Relaxed structures: HfTi3Si8

One point defect at a time was put into HfTi3Si8: Ti vacancy (site 1 of 2); Hf-on-Ti antisite (site 1 of 2). The perfect cell has 24 atoms. Its lattice was held, and the atoms relaxed.

A neutral Ti vacancy (site 1 of 2) in HfTi3Si8 (C222), 24-atom cell, relaxed in LDA (GPAW):
{"group": "I222", "cell": {"a": 8.235, "b": 8.543, "c": 9.597}, "sites": [["Hf", "4i", 0, 0, 0.2515], ["Si", "4e", 0.1665, 0, 0], ["Si", "4f", 0.1653, 0, 0.5], ["Si", "8k", 0.0794, 0.2647, 0.6131], ["Si", "8k", 0.0919, 0.2534, 0.1216], ["Si", "8k", 0.1604, 0.4965, 0.2494], ["Ti", "2d", 0, 0.5, 0], ["Ti", "8k", 0.2442, 0.2537, 0.8701]]}

A neutral Hf-on-Ti antisite (site 1 of 2) in HfTi3Si8 (C222), 24-atom cell, relaxed in LDA (GPAW):
{"group": "I222", "cell": {"a": 8.235, "b": 8.543, "c": 9.597}, "sites": [["Hf", "2b", 0, 0.5, 0.5], ["Hf", "4i", 0, 0, 0.2493], ["Si", "4e", 0.1624, 0, 0], ["Si", "4f", 0.1678, 0, 0.5], ["Si", "8k", 0.087, 0.2551, 0.1217], ["Si", "8k", 0.0933, 0.2499, 0.6251], ["Si", "8k", 0.1597, 0.4989, 0.754], ["Ti", "2d", 0, 0.5, 0], ["Ti", "8k", 0.2482, 0.2512, 0.3745]]}
